Relaxed structures: CsSnI3

In CsSnI3, a fraction x of the Sn atoms was replaced by Pb. Every composition used one cell of 20 atoms with 4 of these sites, and the atoms and the lattice relaxed.

Cs2SnPbI6 (P4/mmm), relaxed in PBEsol (VASP):
{"group": "P4/mmm", "cell": {"a": 8.782, "c": 6.212}, "sites": [["Cs", "2e", 0, 0.5, 0.5], ["I", "1b", 0, 0, 0.5], ["I", "1d", 0.5, 0.5, 0.5], ["I", "4j", 0.2525, 0.2525, 0], ["Pb", "1a", 0, 0, 0], ["Sn", "1c", 0.5, 0.5, 0]]}
